Relaxed structures: GeHfO3

In GeHfO3, every Hf atom was replaced by Zr or Sn. Each began in the structure of GeHfO3, and the atoms and the lattice relaxed within its symmetry.

GeHfO3 (R3m), relaxed in HSE06 (VASP):
{"group": "R3m", "cell": {"a": 5.753, "c": 7.286}, "sites": [["Ge", "3a", 0, 0, 0.3845], ["Hf", "3a", 0, 0, 0.9913], ["O", "9b", 0.1828, 0.3655, 0.8757]]}

GeHfO3 (R3m), relaxed in PBEsol (VASP):
{"group": "R3m", "cell": {"a": 5.75, "c": 7.237}, "sites": [["Ge", "3a", 0, 0, 0.3887], ["Hf", "3a", 0, 0, 0.9909], ["O", "9b", 0.1826, 0.3651, 0.8744]]}

GeHfO3 (R3m), relaxed in LDA (GPAW):
{"group": "R3m", "cell": {"a": 5.724, "c": 7.157}, "sites": [["Ge", "3a", 0, 0, 0.3898], ["Hf", "3a", 0, 0, 0.9892], ["O", "9b", 0.1833, 0.3667, 0.8746]]}

GeHfO3 (R3m), relaxed in rSCAN (GPAW):
{"group": "R3m", "cell": {"a": 5.774, "c": 7.287}, "sites": [["Ge", "3a", 0, 0, 0.3845], ["Hf", "3a", 0, 0, 0.9904], ["O", "9b", 0.1833, 0.3666, 0.876]]}

GeHfO3 (R3m), relaxed in r2SCAN-L (VASP):
{"group": "R3m", "cell": {"a": 5.77, "c": 7.298}, "sites": [["Ge", "3a", 0, 0, 0.3866], ["Hf", "3a", 0, 0, 0.9915], ["O", "9b", 0.1824, 0.3648, 0.8749]]}

GeHfO3 (R3m), relaxed in r2SCAN0 (VASP):
{"group": "R3m", "cell": {"a": 5.736, "c": 7.213}, "sites": [["Ge", "3a", 0, 0, 0.3846], ["Hf", "3a", 0, 0, 0.9897], ["O", "9b", 0.1834, 0.3668, 0.8762]]}

GeHfO3 (R3m), relaxed in vdW-DF-cx (SIESTA):
{"group": "R3m", "cell": {"a": 5.784, "c": 7.264}, "sites": [["Ge", "3a", 0, 0, 0.3963], ["Hf", "3a", 0, 0, 0.9906], ["O", "9b", 0.1815, 0.3629, 0.872]]}

GeZrO3 (R3m), relaxed in LDA (GPAW):
{"group": "R3m", "cell": {"a": 5.751, "c": 7.136}, "sites": [["Ge", "3a", 0, 0, 0.3894], ["O", "9b", 0.1838, 0.3675, 0.8761], ["Zr", "3a", 0, 0, 0.9852]]}

GeZrO3 (R3m), relaxed in rSCAN (GPAW):
{"group": "R3m", "cell": {"a": 5.805, "c": 7.295}, "sites": [["Ge", "3a", 0, 0, 0.3835], ["O", "9b", 0.1836, 0.3673, 0.8777], ["Zr", "3a", 0, 0, 0.9862]]}

GeZrO3 (R3m), relaxed in r2SCAN-L (VASP):
{"group": "R3m", "cell": {"a": 5.834, "c": 7.333}, "sites": [["Ge", "3a", 0, 0, 0.385], ["O", "9b", 0.1836, 0.3672, 0.8768], ["Zr", "3a", 0, 0, 0.9873]]}

GeZrO3 (R3m), relaxed in r2SCAN0 (VASP):
{"group": "R3m", "cell": {"a": 5.802, "c": 7.27}, "sites": [["Ge", "3a", 0, 0, 0.3822], ["O", "9b", 0.1846, 0.3692, 0.878], ["Zr", "3a", 0, 0, 0.9865]]}

GeZrO3 (R3m), relaxed in vdW-DF-cx (SIESTA):
{"group": "R3m", "cell": {"a": 5.836, "c": 7.287}, "sites": [["Ge", "3a", 0, 0, 0.3944], ["O", "9b", 0.1825, 0.365, 0.8736], ["Zr", "3a", 0, 0, 0.9878]]}

GeSnO3 (R3m), relaxed in HSE06 (VASP) (doubtful: two programs disagree under PBEsol):
{"group": "R3m", "cell": {"a": 5.705, "c": 7.253}, "sites": [["Ge", "3a", 0, 0, 0.3883], ["O", "9b", 0.1845, 0.369, 0.8745], ["Sn", "3a", 0, 0, 0.991]]}

GeSnO3 (R3m), relaxed in PBEsol (VASP) (doubtful: two programs disagree under PBEsol):
{"group": "R3m", "cell": {"a": 5.722, "c": 7.245}, "sites": [["Ge", "3a", 0, 0, 0.3919], ["O", "9b", 0.185, 0.37, 0.8737], ["Sn", "3a", 0, 0, 0.9899]]}

GeSnO3 (R3m), relaxed in r2SCAN (VASP) (doubtful: two programs disagree under PBEsol):
{"group": "R3m", "cell": {"a": 5.724, "c": 7.236}, "sites": [["Ge", "3a", 0, 0, 0.3897], ["O", "9b", 0.1848, 0.3696, 0.8742], ["Sn", "3a", 0, 0, 0.9905]]}

GeSnO3 (R3m), relaxed in LDA (GPAW):
{"group": "R3m", "cell": {"a": 5.653, "c": 7.112}, "sites": [["Ge", "3a", 0, 0, 0.395], ["O", "9b", 0.1847, 0.3693, 0.8728], ["Sn", "3a", 0, 0, 0.9895]]}

GeSnO3 (R3m), relaxed in rSCAN (GPAW):
{"group": "R3m", "cell": {"a": 5.697, "c": 7.198}, "sites": [["Ge", "3a", 0, 0, 0.3903], ["O", "9b", 0.1845, 0.3689, 0.8739], ["Sn", "3a", 0, 0, 0.9907]]}

GeSnO3 (R3m), relaxed in vdW-DF-cx (SIESTA):
{"group": "R3m", "cell": {"a": 5.808, "c": 7.286}, "sites": [["Ge", "3a", 0, 0, 0.3987], ["O", "9b", 0.1858, 0.3715, 0.8726], ["Sn", "3a", 0, 0, 0.9862]]}
